Relaxed structures: CuSiO3

In CuSiO3, a fraction x of the O atoms was replaced by S. Every composition used one cell of 10 atoms with 6 of these sites, and the atoms and the lattice relaxed.

CuSiSO2 (Pmc21), spin-polarized, relaxed in r2SCAN+D3(BJ):
{"group": "Pmc2_1", "cell": {"a": 2.908, "b": 6.057, "c": 7.995}, "sites": [["Cu", "2a", 0, 0.0819, 0.5152], ["O", "2a", 0, 0.4635, 0.7404], ["O", "2b", 0.5, 0.2771, 0.4366], ["S", "2b", 0.5, 0.1893, 0.0455], ["Si", "2b", 0.5, 0.4074, 0.2624]]}

CuSiSO2 (Pmc21), spin-polarized, relaxed in HSE06+D3(BJ) (doubtful):
{"group": "Pmc2_1", "cell": {"a": 2.962, "b": 6.005, "c": 7.747}, "sites": [["Cu", "2a", 0, 0.0788, 0.5147], ["O", "2a", 0, 0.4705, 0.7427], ["O", "2b", 0.5, 0.2718, 0.4412], ["S", "2b", 0.5, 0.1927, 0.0394], ["Si", "2b", 0.5, 0.4051, 0.2619]]}

Cu2Si2S3O3 (Pmm2), spin-polarized, unstable to distortion according to a learned potential, relaxed in r2SCAN+D3(BJ):
{"group": "Pmm2", "cell": {"a": 3.11, "b": 10.443, "c": 4.873}, "sites": [["Cu", "2g", 0, 0.2126, 0.9933], ["O", "1b", 0, 0.5, 0.5655], ["O", "2h", 0.5, 0.1301, 0.8122], ["S", "1a", 0, 0, 0.3412], ["S", "2h", 0.5, 0.323, 0.2123], ["Si", "1c", 0.5, 0, 0.6333], ["Si", "1d", 0.5, 0.5, 0.4244]]}

Cu2Si2S3O3 (Pmm2), spin-polarized, unstable to distortion according to a learned potential, relaxed in HSE06+D3(BJ) (doubtful):
{"group": "Pmm2", "cell": {"a": 3.115, "b": 10.221, "c": 4.882}, "sites": [["Cu", "2g", 0, 0.2192, 0.9809], ["O", "1b", 0, 0.5, 0.5658], ["O", "2h", 0.5, 0.1324, 0.8064], ["S", "1a", 0, 0, 0.3393], ["S", "2h", 0.5, 0.3162, 0.235], ["Si", "1c", 0.5, 0, 0.6282], ["Si", "1d", 0.5, 0.5, 0.422]]}

CuSiS3 (Pmma), unstable to distortion according to a learned potential, relaxed in r2SCAN+D3(BJ):
{"group": "Pmma", "cell": {"a": 10.308, "b": 3.408, "c": 5.745}, "sites": [["Cu", "2a", 0, 0, 0], ["S", "2e", 0.25, 0, 0.6442], ["S", "4j", 0.0745, 0.5, 0.2191], ["Si", "2f", 0.25, 0.5, 0.4113]]}

CuSiS3 (Pmma), unstable to distortion according to a learned potential, relaxed in HSE06+D3(BJ):
{"group": "Pmma", "cell": {"a": 10.207, "b": 3.397, "c": 5.626}, "sites": [["Cu", "2a", 0, 0, 0], ["S", "2e", 0.25, 0, 0.6581], ["S", "4j", 0.0748, 0.5, 0.2228], ["Si", "2f", 0.25, 0.5, 0.4214]]}
